Orthorhombic Au7AgPdSn3 from first principles

Au7AgPdSn3 was derived from Ni7AgCuSn3 (Imm2; itself made from Ni3Sn by substitution) by replacing Ni by Au, then replacing Cu by Pd.

Structure relaxed by r2SCAN in our DFT code. Also run on that structure: the hybrid HSE06 (our DFT code). Relaxed separately: PBEsol (our DFT code) and the machine-learned potential PET-OMat-S.

Computing times, on virtual CPUs of a shared AMD EPYC server
Method | k-points | One run
r2SCAN (our DFT code) | 7×7×7 | 2.3 min on 2 CPUs
r2SCAN (VASP) | 7×7×7 | not given
PBEsol (our DFT code) | 7×7×7 | 2.7 min on 1 CPU
LAK (VASP) | 7×7×7 | not given
HSE06 (our DFT code) | 7×7×7 | 2.5 min on 16 CPUs
HISS (our DFT code) | 7×7×7 | 89 s on 16 CPUs
PET-OMat-S | n/a | under 1 s on 1 CPU
PBEsol+DMFT (w2dynamics) | 8×8×8 | not given
One run is the wall time to compute the 12-atom cell from scratch, at fixed geometry with those k-points, plus any analysis of its bands, orbitals and charges, which differs between methods. DMFT's k-points and times are for primitive cells, which can have fewer atoms, and one run covers its bands and all the iterations of its loop.

HSE06 tends to make a metal's bands too wide and its moments too large, so a GGA is often nearer to measurement. The density of states is a broadened average over interpolated bands, and can be 20% or more from the value at the Fermi level itself.

Property | Method and value
Formation energy (eV/atom) | r2SCAN gives −0.065, PBEsol gives −0.128, PET-OMat-S gives −0.121
Volume per atom (Å³) | r2SCAN gives 18.59, PBEsol gives 18.09, PET-OMat-S gives 19.18
Bulk modulus (GPa) | PET-OMat-S gives 99
Density of states within 0.4 eV of E_F (states/eV per atom) | r2SCAN gives 0.27, HSE06 gives 0.23, PBEsol gives 0.29

It has no band gap in r2SCAN. It has none in HSE06 or HISS either. Dynamical mean-field theory (PBEsol+DMFT in w2dynamics; U = 5.1 eV and J = 0.7 eV on Pd d) describes the paramagnet at 600 K. Such results depend on U and J. The paramagnet is a Fermi liquid. It has a mass enhancement of 1.0 and no large unscreened d moment.

At 0 K, PET-OMat-S finds no imaginary vibration in a supercell of 48 atoms.

Orthorhombic, Imm2 (No. 44), with a = 4.233 Å, b = 4.255 Å, c = 24.775 Å
Au 2b (0, 1/2, 0.0866), 2a (0, 0, 0.8321), 2b (1/2, 0, 0.2489), 2b (1/2, 0, 0.4156), 2a (0, 0, 0.5004), 2b (0, 1/2, 0.4146), 2b (1/2, 0, 0.0851)
Pd 2b (0, 1/2, 0.2497)
Ag 2a (0, 0, 0.1675)
Sn 2a (0, 0, 0.9998), 2a (0, 0, 0.6715), 2a (0, 0, 0.3283)